Computed properties of Mn2Ni4InSb (R-3m)

The starting structure is that of Ni2MnSn (Fm-3m), with Sn replaced by equal parts of In and Sb in one ordered arrangement.

We optimised the atoms and lattice with plane-wave PBE in VASP, keeping the symmetry. For comparison we relaxed it with the machine-learned potential PET-OMat-S.

Computing times, on virtual CPUs of a shared server
Method | k-points | One run
PBE (VASP) | 11×11×11 | 4.1 min on 12 CPUs
PET-OMat-S | n/a | under 1 s on 1 CPU
One run is the wall time to compute the 8-atom cell from scratch, at fixed geometry with those k-points, plus any analysis of its bands, orbitals and charges, which differs between methods.

The density of states is a broadened average over interpolated bands, and can be 20% or more from the value at the Fermi level itself. The formation energy's elemental references include antiferromagnetic fcc Mn. The spins were started parallel, and another order may lie lower. The k-mesh alone can make changes of about 3% in the density of states, so its trend here is hardly resolved.

Trigonal, R-3m (No. 166, hexagonal axes), with a = 4.289 Å, c = 21.000 Å
Mn 6c (0, 0, 0.2470)
Ni 6c (0, 0, 0.3724), 6c (0, 0, 0.1223)
In 3b (0, 0, 1/2)
Sb 3a (0, 0, 0)

Property | Method and value
Formation energy (eV/atom) | PBE gives −0.126, PET-OMat-S gives −0.131
Spin moment per atom (μB) | PBE gives 1.04
Volume per atom (Å³) | PBE gives 13.94, PET-OMat-S gives 13.80
Bulk modulus (GPa) | PET-OMat-S gives 133
Density of states at E_F (states/eV per atom) | PBE gives 0.64

It has no band gap in PBE, and the states at the Fermi level are mainly Ni d and Mn d.

At 0 K, PET-OMat-S finds no imaginary vibration in a supercell of 32 atoms.